Computed properties of FePdB (Cm)

This crystal was derived from FeNiB (Cm; itself made from Fe2B by substitution) by replacing Ni by Pd.

Structure relaxed by PBE in the program VASP. Relaxed separately: the machine-learned potential MACE-MPA-0.

Computing times, on virtual CPUs of a shared server
Method | k-points | One run
PBE (VASP) | 8×8×4 | 3.7 min on 12 CPUs
MACE-MPA-0 | n/a | under 1 s on 1 CPU
One run is the wall time to compute the 12-atom cell from scratch, at fixed geometry with those k-points, plus any analysis of its bands, orbitals and charges, which differs between methods.

The density of states is a broadened average over interpolated bands, and can be 20% or more from the value at the Fermi level itself. Bulk FePdB was computed with parallel spins. At its relaxed geometry under PBE, one antiparallel start ends about 175 meV per magnetic atom higher, and no other order was tried.

Monoclinic, Cm (No. 8), with a = 7.574 Å, b = 4.568 Å, c = 7.445 Å, β = 90.6°
B 4b (0.499, 0.293, 0.008), 4b (0.494, 0.282, 0.496)
Fe 2a (0.748, 0, 0.580), 2a (0.749, 0, 0.927), 2a (0.254, 0, 0.071), 2a (0.918, 0, 0.254)
Pd 2a (0.084, 0, 0.747), 2a (0.427, 0, 0.758), 2a (0.581, 0, 0.244), 2a (0.253, 0, 0.412)

At 0 K, MACE-MPA-0 finds no imaginary vibration in a supercell of 48 atoms.

Property | PBE | MACE-MPA-0
Formation energy (eV/atom) | −0.066 | −0.079
Spin moment per atom (μB) | 0.79 | n/a
Volume per atom (Å³) | 10.73 | 10.62
Bulk modulus (GPa) | n/a | 212
Density of states within 0.4 eV of E_F (states/eV per atom) | 0.67 | n/a

It has no band gap in PBE, and the states at the Fermi level are mainly Fe d and Pd d. Local-orbital PBE in the program CP2K has no result, as it didn't converge within the allowed steps.